Relaxed structures: YPt2Sn

Films of YPt2Sn with (10-10) faces were cut to different thicknesses. Each has the bulk's composition, and bare surfaces. The in-plane lattice was held at the bulk's, and all atoms relaxed.

The (10-10) surface of YPt2Sn (P63/mmc), 3.9 Å film, relaxed in r2SCAN:
8
Lattice="4.5264 0 0 0 9.089 0 0 0 15.6051" pbc="T T F"
Pt 0 5.471 6.573
Pt 0 8.162 6.573
Y 0 2.272 6.745
Sn 2.263 0 7.803
Sn 2.263 4.545 7.803
Y 0 6.817 8.86
Pt 0 0.927 9.032
Pt 0 3.618 9.032

The (10-10) surface of YPt2Sn (P63/mmc), 3.9 Å film, relaxed in PBEsol:
8
Lattice="4.5107 0 0 0 8.9567 0 0 0 15.6051" pbc="T T F"
Pt 0 5.391 6.605
Pt 0 8.044 6.605
Y 0 2.239 6.713
Sn 2.255 0 7.803
Sn 2.255 4.478 7.803
Y 0 6.718 8.892
Pt 0 0.912 9
Pt 0 3.566 9

The (10-10) surface of YPt2Sn (P63/mmc), 7.8 Å film, relaxed in r2SCAN:
16
Lattice="4.5264 0 0 0 9.089 0 0 0 19.5128" pbc="T T F"
Pt 0 5.49 6.69
Pt 0 8.143 6.69
Y 0 2.272 6.835
Sn 2.263 0.026 7.629
Sn 2.263 4.519 7.629
Pt 0 0.771 9.207
Pt 0 3.773 9.207
Y 0 6.817 9.175
Y 2.263 2.272 10.338
Pt 2.263 5.316 10.306
Pt 2.263 8.318 10.306
Sn 0 4.57 11.884
Sn 0 9.063 11.884
Y 2.263 6.817 12.678
Pt 2.263 0.946 12.822
Pt 2.263 3.599 12.822

The (10-10) surface of YPt2Sn (P63/mmc), 7.8 Å film, relaxed in PBEsol:
16
Lattice="4.5107 0 0 0 8.9567 0 0 0 19.5128" pbc="T T F"
Pt 0 5.4 6.704
Pt 0 8.035 6.704
Y 0 2.239 6.827
Sn 2.255 0.021 7.655
Sn 2.255 4.457 7.655
Pt 0 0.772 9.199
Pt 0 3.707 9.199
Y 0 6.718 9.178
Y 2.255 2.239 10.335
Pt 2.255 5.25 10.314
Pt 2.255 8.185 10.314
Sn 0 4.5 11.857
Sn 0 8.935 11.857
Y 2.255 6.718 12.686
Pt 2.255 0.921 12.809
Pt 2.255 3.557 12.809

The (10-10) surface of YPt2Sn (P63/mmc), 11.7 Å film, relaxed in r2SCAN:
24
Lattice="4.5264 0 0 0 9.089 0 0 0 23.4204" pbc="T T F"
Pt 0 5.481 6.668
Pt 0 8.152 6.668
Y 0 2.272 6.767
Sn 2.263 4.552 7.655
Sn 2.263 9.081 7.655
Pt 0 0.835 9.138
Pt 0 3.71 9.138
Y 0 6.817 9.138
Pt 2.263 5.295 10.341
Pt 2.263 8.339 10.341
Y 2.263 2.272 10.422
Sn 0 0 11.71
Sn 0 4.545 11.71
Y 2.263 6.817 12.998
Pt 2.263 0.75 13.079
Pt 2.263 3.794 13.079
Y 0 2.272 14.283
Pt 0 5.379 14.283
Pt 0 8.254 14.283
Sn 2.263 0.008 15.766
Sn 2.263 4.537 15.766
Y 0 6.817 16.653
Pt 0 0.937 16.752
Pt 0 3.608 16.752

The (10-10) surface of YPt2Sn (P63/mmc), 11.7 Å film, relaxed in PBEsol:
24
Lattice="4.5107 0 0 0 8.9567 0 0 0 23.4204" pbc="T T F"
Pt 0 5.394 6.686
Pt 0 8.042 6.686
Y 0 2.239 6.779
Sn 2.255 4.485 7.679
Sn 2.255 8.95 7.679
Pt 0 0.82 9.144
Pt 0 3.659 9.144
Y 0 6.718 9.146
Y 2.255 2.239 10.423
Pt 2.255 5.229 10.353
Pt 2.255 8.206 10.353
Sn 0 0 11.71
Sn 0 4.478 11.71
Y 2.255 6.718 12.998
Pt 2.255 0.751 13.068
Pt 2.255 3.728 13.068
Y 0 2.239 14.274
Pt 0 5.298 14.276
Pt 0 8.137 14.276
Sn 2.255 0.007 15.741
Sn 2.255 4.471 15.741
Y 0 6.718 16.642
Pt 0 0.915 16.734
Pt 0 3.563 16.734
